Relaxed structures: Ca2AuAg

In Ca2AuAg, every Ag atom was replaced by Mg, Cu or Pd. Each began in the structure of Ca2AuAg, and the atoms and the lattice relaxed within its symmetry.

Ca2AuAg (P4/mmm), relaxed in optPBE-vdW (VASP):
{"group": "P4/mmm", "cell": {"a": 5.17, "c": 3.699}, "sites": [["Ag", "1a", 0, 0, 0], ["Au", "1c", 0.5, 0.5, 0], ["Ca", "2e", 0, 0.5, 0.5]]}

Ca2AuAg (P4/mmm), relaxed in r2SCAN+SOC (our DFT code):
{"group": "P4/mmm", "cell": {"a": 5.114, "c": 3.66}, "sites": [["Ag", "1a", 0, 0, 0], ["Au", "1c", 0.5, 0.5, 0], ["Ca", "2e", 0, 0.5, 0.5]]}

Ca2AuAg (P4/mmm), relaxed in HSE06 (our DFT code):
{"group": "P4/mmm", "cell": {"a": 5.225, "c": 3.692}, "sites": [["Ag", "1a", 0, 0, 0], ["Au", "1c", 0.5, 0.5, 0], ["Ca", "2e", 0, 0.5, 0.5]]}

Ca2AuAg (P4/mmm), relaxed in HISS+SOC (our DFT code):
{"group": "P4/mmm", "cell": {"a": 5.239, "c": 3.669}, "sites": [["Ag", "1a", 0, 0, 0], ["Au", "1c", 0.5, 0.5, 0], ["Ca", "2e", 0, 0.5, 0.5]]}

Ca2AuAg (P4/mmm), relaxed in rev-vdW-DF2 (CP2K):
{"group": "P4/mmm", "cell": {"a": 5.128, "c": 3.665}, "sites": [["Ag", "1a", 0, 0, 0], ["Au", "1c", 0.5, 0.5, 0], ["Ca", "2e", 0, 0.5, 0.5]]}

Ca2AuMg (P4/mmm), unstable to distortion according to a learned potential, relaxed in optPBE-vdW (VASP):
{"group": "P4/mmm", "cell": {"a": 5.231, "c": 3.887}, "sites": [["Au", "1c", 0.5, 0.5, 0], ["Ca", "2e", 0, 0.5, 0.5], ["Mg", "1a", 0, 0, 0]]}

Ca2AuMg (P4/mmm), unstable to distortion according to a learned potential, relaxed in r2SCAN+SOC (our DFT code):
{"group": "P4/mmm", "cell": {"a": 5.195, "c": 3.857}, "sites": [["Au", "1c", 0.5, 0.5, 0], ["Ca", "2e", 0, 0.5, 0.5], ["Mg", "1a", 0, 0, 0]]}

Ca2AuMg (P4/mmm), unstable to distortion according to a learned potential, relaxed in HSE06 (our DFT code):
{"group": "P4/mmm", "cell": {"a": 5.204, "c": 3.979}, "sites": [["Au", "1c", 0.5, 0.5, 0], ["Ca", "2e", 0, 0.5, 0.5], ["Mg", "1a", 0, 0, 0]]}

Ca2AuMg (P4/mmm), unstable to distortion according to a learned potential, relaxed in HISS+SOC (our DFT code):
{"group": "P4/mmm", "cell": {"a": 5.213, "c": 3.964}, "sites": [["Au", "1c", 0.5, 0.5, 0], ["Ca", "2e", 0, 0.5, 0.5], ["Mg", "1a", 0, 0, 0]]}

Ca2AuMg (P4/mmm), unstable to distortion according to a learned potential, relaxed in rev-vdW-DF2 (CP2K):
{"group": "P4/mmm", "cell": {"a": 5.215, "c": 3.864}, "sites": [["Au", "1c", 0.5, 0.5, 0], ["Ca", "2e", 0, 0.5, 0.5], ["Mg", "1a", 0, 0, 0]]}

Ca2AuCu (P4/mmm), relaxed in optPBE-vdW (VASP):
{"group": "P4/mmm", "cell": {"a": 5.077, "c": 3.636}, "sites": [["Au", "1c", 0.5, 0.5, 0], ["Ca", "2e", 0, 0.5, 0.5], ["Cu", "1a", 0, 0, 0]]}

Ca2AuCu (P4/mmm), relaxed in LDA (Quantum ESPRESSO):
{"group": "P4/mmm", "cell": {"a": 4.893, "c": 3.49}, "sites": [["Au", "1c", 0.5, 0.5, 0], ["Ca", "2e", 0, 0.5, 0.5], ["Cu", "1a", 0, 0, 0]]}

Ca2AuCu (P4/mmm), relaxed in HSE06 (our DFT code):
{"group": "P4/mmm", "cell": {"a": 5.136, "c": 3.633}, "sites": [["Au", "1c", 0.5, 0.5, 0], ["Ca", "2e", 0, 0.5, 0.5], ["Cu", "1a", 0, 0, 0]]}

Ca2AuCu (P4/mmm), relaxed in HISS+SOC (our DFT code):
{"group": "P4/mmm", "cell": {"a": 5.139, "c": 3.63}, "sites": [["Au", "1c", 0.5, 0.5, 0], ["Ca", "2e", 0, 0.5, 0.5], ["Cu", "1a", 0, 0, 0]]}

Ca2AuCu (P4/mmm), relaxed in rev-vdW-DF2 (CP2K):
{"group": "P4/mmm", "cell": {"a": 5.032, "c": 3.601}, "sites": [["Au", "1c", 0.5, 0.5, 0], ["Ca", "2e", 0, 0.5, 0.5], ["Cu", "1a", 0, 0, 0]]}

Ca2AuPd (P4/mmm), relaxed in optPBE-vdW (VASP):
{"group": "P4/mmm", "cell": {"a": 5.06, "c": 3.622}, "sites": [["Au", "1c", 0.5, 0.5, 0], ["Ca", "2e", 0, 0.5, 0.5], ["Pd", "1a", 0, 0, 0]]}

Ca2AuPd (P4/mmm), relaxed in r2SCAN+SOC (our DFT code):
{"group": "P4/mmm", "cell": {"a": 4.999, "c": 3.587}, "sites": [["Au", "1c", 0.5, 0.5, 0], ["Ca", "2e", 0, 0.5, 0.5], ["Pd", "1a", 0, 0, 0]]}

Ca2AuPd (P4/mmm), relaxed in HSE06 (our DFT code):
{"group": "P4/mmm", "cell": {"a": 5.074, "c": 3.615}, "sites": [["Au", "1c", 0.5, 0.5, 0], ["Ca", "2e", 0, 0.5, 0.5], ["Pd", "1a", 0, 0, 0]]}

Ca2AuPd (P4/mmm), relaxed in HISS+SOC (our DFT code):
{"group": "P4/mmm", "cell": {"a": 5.067, "c": 3.624}, "sites": [["Au", "1c", 0.5, 0.5, 0], ["Ca", "2e", 0, 0.5, 0.5], ["Pd", "1a", 0, 0, 0]]}

Ca2AuPd (P4/mmm), relaxed in rev-vdW-DF2 (CP2K):
{"group": "P4/mmm", "cell": {"a": 5.014, "c": 3.587}, "sites": [["Au", "1c", 0.5, 0.5, 0], ["Ca", "2e", 0, 0.5, 0.5], ["Pd", "1a", 0, 0, 0]]}

Ca2AuMg (P4/mmm), held on the lattice of Ca2AuAg, relaxed in optPBE-vdW (VASP):
{"group": "P4/mmm", "cell": {"a": 5.17, "c": 3.7}, "sites": [["Au", "1c", 0.5, 0.5, 0], ["Ca", "2e", 0, 0.5, 0.5], ["Mg", "1a", 0, 0, 0]]}

Ca2AuMg (P4/mmm), held on the lattice of Ca2AuAg, relaxed in r2SCAN+SOC (our DFT code):
{"group": "P4/mmm", "cell": {"a": 5.114, "c": 3.659}, "sites": [["Au", "1c", 0.5, 0.5, 0], ["Ca", "2e", 0, 0.5, 0.5], ["Mg", "1a", 0, 0, 0]]}

Ca2AuMg (P4/mmm), held on the lattice of Ca2AuAg, relaxed in HSE06 (our DFT code):
{"group": "P4/mmm", "cell": {"a": 5.225, "c": 3.692}, "sites": [["Au", "1c", 0.5, 0.5, 0], ["Ca", "2e", 0, 0.5, 0.5], ["Mg", "1a", 0, 0, 0]]}

Ca2AuMg (P4/mmm), held on the lattice of Ca2AuAg, relaxed in HISS+SOC (our DFT code):
{"group": "P4/mmm", "cell": {"a": 5.239, "c": 3.669}, "sites": [["Au", "1c", 0.5, 0.5, 0], ["Ca", "2e", 0, 0.5, 0.5], ["Mg", "1a", 0, 0, 0]]}

Ca2AuMg (P4/mmm), held on the lattice of Ca2AuAg, relaxed in rev-vdW-DF2 (CP2K):
{"group": "P4/mmm", "cell": {"a": 5.127, "c": 3.665}, "sites": [["Au", "1c", 0.5, 0.5, 0], ["Ca", "2e", 0, 0.5, 0.5], ["Mg", "1a", 0, 0, 0]]}
